Relaxed structures: SrI4

One point defect at a time was put into SrI4: Sr vacancy; I vacancy (next to 2 I and 1 Sr). The perfect cell has 30 atoms. Its lattice was held, and the atoms relaxed.

SrI4 (P-1), relaxed in PBEsol:
{"group": "P-1", "cell": {"a": 6.213, "b": 8.713, "c": 8.799, "alpha": 69.53, "beta": 86.16, "gamma": 70.64}, "sites": [["I", "2i", 0.0902, 0.6525, 0.6129], ["I", "2i", 0.2346, 0.5125, 0.1577], ["I", "2i", 0.2748, 0.9758, 0.8463], ["I", "2i", 0.3939, 0.812, 0.4206], ["Sr", "2i", 0.1583, 0.1754, 0.1102]]}

A neutral Sr vacancy in SrI4 (P-1), 30-atom cell, relaxed in PBEsol:
29
Lattice="-5.5019 3.1789 8.265 3.9495 -5.1397 8.2301 9.1846 8.1254 -0.1648" pbc="T T T"
I 2.032 0.854 3.101
I 7.01 4.008 3.18
I 0.175 -0.441 4.78
I -1.574 3.178 4.766
I 4.792 3.336 4.821
I 3.048 7.165 4.92
I 7.103 6.62 6.466
I 3.803 -1.701 6.805
I 8.433 2.123 6.863
I 0.709 6.392 6.997
I -3.996 2.387 7.11
I 2.224 2.42 7.07
Sr 5.296 1.157 7.279
Sr -0.919 1.467 7.51
Sr 8.491 4.793 8.828
I 11.466 3.607 9.313
I 5.47 3.741 9.307
Sr 2.394 4.799 9.311
I -0.906 4.173 9.438
I 3.821 7.796 9.532
I 0.778 -0.425 9.566
I 6.876 -0.372 9.682
I 7.592 6.978 11.268
I 4.598 -1.136 11.408
I 9.132 2.801 11.411
I 2.955 2.537 11.706
I 5.376 6.248 12.87
I 0.632 1.922 13.32
Sr 6.091 4.272 15.452

A neutral I vacancy (next to 2 I and 1 Sr) in SrI4 (P-1), 30-atom cell, spin-polarized, relaxed in PBEsol:
29
Lattice="-5.5019 3.1789 8.265 3.9495 -5.1397 8.2301 9.1846 8.1254 -0.1648" pbc="T T T"
Sr 1.542 1.762 0.879
I 6.965 4.037 3.006
I 2.181 -0.23 3.458
I 4.773 3.32 4.661
I -1.399 3.265 4.803
I -0.01 -0.983 5.105
I 0.722 6.602 6.624
I 3.92 -1.64 6.828
I 2.296 2.349 6.938
I 8.513 2.379 6.913
I 6.967 6.426 6.938
I -3.841 2.415 7.032
Sr 5.423 1.276 7.193
Sr -0.768 1.267 7.422
Sr 2.221 4.966 8.914
I 11.662 3.47 9.227
I 5.369 3.817 9.312
I 3.771 7.835 9.337
Sr 8.601 4.63 9.361
I 7.046 -0.455 9.454
I -0.825 3.821 9.463
I 0.924 -0.511 9.588
I 4.734 -1.1 11.399
I -1.531 -0.887 11.413
I 2.938 2.961 11.521
I 7.828 3.203 12.292
I 5.402 6.633 12.852
I 0.777 2.185 13.173
Sr 6.159 4.283 15.063
